Relaxed structures: LaIrAl

The outermost plane of Al on both faces of a (010) film of LaIrAl was replaced by Ga, In or Sb. The film has 24 atoms in its cell. They relaxed, at the in-plane lattice that an earlier step gave it.

A (010) film of LaIrAl, about 8 Å thick (on the ordered crystal's own axes), relaxed in PBEsol:
24
Lattice="8.1198 0 0 0 7.0975 0 0 0 19.37" pbc="T T F"
La 2.883 3.181 6.393
La 1.177 6.73 6.393
Al 7.517 2.713 6.576
Al 4.663 6.262 6.576
Ir 5.163 1.641 6.748
Ir 7.016 5.189 6.748
Ir 1.086 1.9 8.331
Ir 2.974 5.448 8.331
Al 3.541 0.879 8.539
Al 0.519 4.428 8.539
La 6.686 0.298 8.707
La 5.494 3.846 8.707
La 2.626 3.251 10.663
La 1.434 6.8 10.663
Al 7.601 2.669 10.831
Al 4.579 6.218 10.831
Ir 5.146 1.649 11.038
Ir 7.034 5.198 11.038
Ir 1.103 1.908 12.622
Ir 2.956 5.457 12.622
Al 3.457 0.836 12.794
Al 0.603 4.384 12.794
La 6.943 0.368 12.977
La 5.237 3.917 12.977

A (010) film of LaIrAl, about 8 Å thick (on the ordered crystal's own axes), with Ga for the outermost Al, relaxed in PBEsol:
24
Lattice="8.1198 0 0 0 7.0975 0 0 0 19.5871" pbc="T T F"
La 2.83 3.227 6.555
La 1.23 6.776 6.555
Ga 7.53 2.678 6.674
Ga 4.65 6.226 6.674
Ir 5.116 1.643 6.844
Ir 7.063 5.192 6.844
Ir 1.099 1.9 8.54
Ir 2.961 5.449 8.54
Al 3.55 0.902 8.676
Al 0.51 4.451 8.676
La 6.669 0.278 8.783
La 5.511 3.827 8.783
La 2.609 3.271 10.804
La 1.451 6.82 10.804
Al 7.61 2.647 10.911
Al 4.57 6.196 10.911
Ir 5.159 1.649 11.047
Ir 7.021 5.197 11.047
Ir 1.056 1.906 12.743
Ir 3.004 5.455 12.743
Ga 3.47 0.871 12.913
Ga 0.59 4.42 12.913
La 6.89 0.322 13.032
La 5.29 3.87 13.032

A (010) film of LaIrAl, about 8 Å thick (on the ordered crystal's own axes), with In for the outermost Al, relaxed in PBEsol:
24
Lattice="8.1198 0 0 0 7.0975 0 0 0 19.5871" pbc="T T F"
In 7.515 2.562 6.295
In 4.665 6.11 6.295
La 2.691 3.227 6.591
La 1.369 6.775 6.591
Ir 4.925 1.663 6.852
Ir 7.255 5.211 6.852
La 6.653 0.265 8.705
Ir 1.059 1.88 8.692
La 5.526 3.814 8.705
Ir 3.001 5.428 8.692
Al 3.528 0.909 8.763
Al 0.532 4.457 8.763
Al 7.588 2.64 10.824
Al 4.592 6.189 10.824
Ir 5.119 1.669 10.895
La 2.593 3.283 10.883
Ir 7.061 5.218 10.895
La 1.466 6.832 10.883
Ir 0.865 1.886 12.735
Ir 3.195 5.435 12.735
La 6.751 0.322 12.996
La 5.429 3.871 12.996
In 3.455 0.987 13.292
In 0.605 4.536 13.292

A (010) film of LaIrAl, about 8 Å thick (on the ordered crystal's own axes), with Sb for the outermost Al, relaxed in PBEsol:
24
Lattice="8.1198 0 0 0 7.0975 0 0 0 19.5871" pbc="T T F"
Sb 7.606 2.61 6.339
Sb 4.574 6.159 6.339
La 2.812 3.148 6.503
La 1.248 6.697 6.503
Ir 5.095 1.612 6.771
Ir 7.085 5.161 6.771
Ir 1.098 1.864 8.55
Ir 2.962 5.413 8.55
Al 3.537 0.864 8.694
Al 0.523 4.413 8.694
La 6.67 0.267 8.76
La 5.51 3.816 8.76
La 2.61 3.282 10.827
La 1.45 6.831 10.827
Al 7.597 2.685 10.893
Al 4.583 6.233 10.893
Ir 5.158 1.685 11.037
Ir 7.022 5.234 11.037
Ir 1.035 1.936 12.816
Ir 3.025 5.485 12.816
La 6.872 0.4 13.084
La 5.308 3.949 13.084
Sb 3.546 0.938 13.248
Sb 0.514 4.487 13.248
